Ag2CuAsO4 (I-4)

Ag2CuAsO4 was built from Ag2CuAsS4 (I-4) by replacing S by O.

We optimised the atoms and lattice with plane-wave r2SCAN in our DFT code, keeping the symmetry. We then ran the hybrid HSE06 (VASP) on the result. For comparison we relaxed it with PBEsol (our DFT code) and the machine-learned potential MACE-MPA-0.

Computing times, on virtual CPUs of a shared AMD EPYC server
Method | k-points | One run
r2SCAN (our DFT code) | 7×7×7 | 84 s on 1 CPU
PBEsol (our DFT code) | 7×7×7 | 74 s on 1 CPU
MS2 (VASP) | 7×7×7 | not given
revPBE0 (VASP) | 3×3×3 | not given
HSE06 (VASP) | 4×4×4 | not given
MACE-MPA-0 | n/a | under 1 s on 1 CPU
One run is the wall time to compute the 8-atom cell from scratch, at fixed geometry with those k-points, plus any analysis of its bands, orbitals and charges, which differs between methods. Semilocal runs correct the energies, forces and stresses of revPBE0 (VASP) for a coarse k-mesh, and a single run's time leaves them out.

A machine-learned potential finds that this structure, once disturbed, distorts and gains at least 18 meV per atom.

The crystal is tetragonal (I-4). Its primitive cell in extended XYZ format, in Å:
8
Lattice="-2.5268 2.5268 4.3861 2.5268 -2.5268 4.3861 2.5268 2.5268 -4.3861" pbc="T T T"
O 1.406 -0.842 5.602
O 1.685 1.121 -1.216
O 1.121 3.368 1.216
O 0.842 1.406 3.17
Cu 0 0 4.386
As 0 2.527 2.193
Ag 0 0 0
Ag 2.527 0 2.193

Cu has 4 O at 2.04 Å; Ag has 4 O at 2.36 to 2.40 Å; As has 4 O at 1.71 Å.

At 0 K, r2SCAN finds it unstable, with imaginary vibration at the zone centre (down to 64i cm⁻¹).

Property | r2SCAN | HSE06 | PBEsol | MACE-MPA-0
Band gap (eV) | 0.00 | 0.19 | 0.00 | n/a
Formation energy (eV/atom) | −0.734 | n/a | −0.605 | −0.766
Volume per atom (Å³) | 14.00 | n/a | 13.75 | 14.67
Highest TO phonon at Γ (cm⁻¹) | 733 | n/a | 683 | 664

It has no band gap in r2SCAN.